Relaxed structures: U2Ir2Sn

Films of U2Ir2Sn with (100) faces were cut to different thicknesses. Each has the bulk's composition, and bare surfaces. Indices refer to the conventional cell of the ordered crystal (P4/mbm). The in-plane lattice was held at the bulk's, and all atoms relaxed.

The (100) surface of U2Ir2Sn (P4/mbm), 7.6 Å film, spin-polarized, relaxed in r2SCAN (doubtful):
10
Lattice="7.6488 0 0 0 3.6272 0 0 0 19.3432" pbc="T T F"
U 2.611 0 6.638
Ir 4.861 1.814 6.974
Sn 0.002 1.814 7.722
Ir 2.708 1.814 8.882
U 5.114 0 8.967
U 1.29 0 10.376
Ir 6.533 1.814 10.461
Sn 3.827 1.814 11.621
Ir 1.037 1.814 12.369
U 6.436 0 12.705

The (100) surface of U2Ir2Sn (P4/mbm), 11.4 Å film, spin-polarized, relaxed in r2SCAN (doubtful):
15
Lattice="7.6488 0 0 0 3.6272 0 0 0 23.1326" pbc="T T F"
U 2.689 0 6.6
Ir 4.939 1.814 6.973
Sn 0.043 1.814 7.715
Ir 2.731 1.814 8.805
U 5.174 0 8.979
U 1.307 0 10.347
Ir 6.595 1.814 10.505
Sn 3.824 1.814 11.566
Ir 1.054 1.814 12.628
U 6.341 0 12.785
U 2.475 0 14.153
Ir 4.918 1.814 14.327
Sn 7.606 1.814 15.418
Ir 2.71 1.814 16.159
U 4.959 0 16.532
